Relaxed structures: InNa3Se2

In InNa3Se2, every Na atom was replaced by Ag or Au. Each began in the structure of InNa3Se2, and the atoms and the lattice relaxed within its symmetry.

InNa3Se2 (Pmmm), unstable to distortion according to a learned potential, relaxed in LDA:
{"group": "Pmmm", "cell": {"a": 4.038, "b": 5.343, "c": 8.203}, "sites": [["In", "1c", 0, 0, 0.5], ["Na", "1a", 0, 0, 0], ["Na", "2t", 0.5, 0.5, 0.2427], ["Se", "1e", 0, 0.5, 0], ["Se", "1g", 0, 0.5, 0.5]]}

InAg3Se2 (Pmmm), held on the lattice of InNa3Se2, relaxed in LDA:
{"group": "Pmmm", "cell": {"a": 4.013, "b": 5.291, "c": 8.242}, "sites": [["Ag", "1a", 0, 0, 0], ["Ag", "2t", 0.5, 0.5, 0.2386], ["In", "1c", 0, 0, 0.5], ["Se", "1e", 0, 0.5, 0], ["Se", "1g", 0, 0.5, 0.5]]}
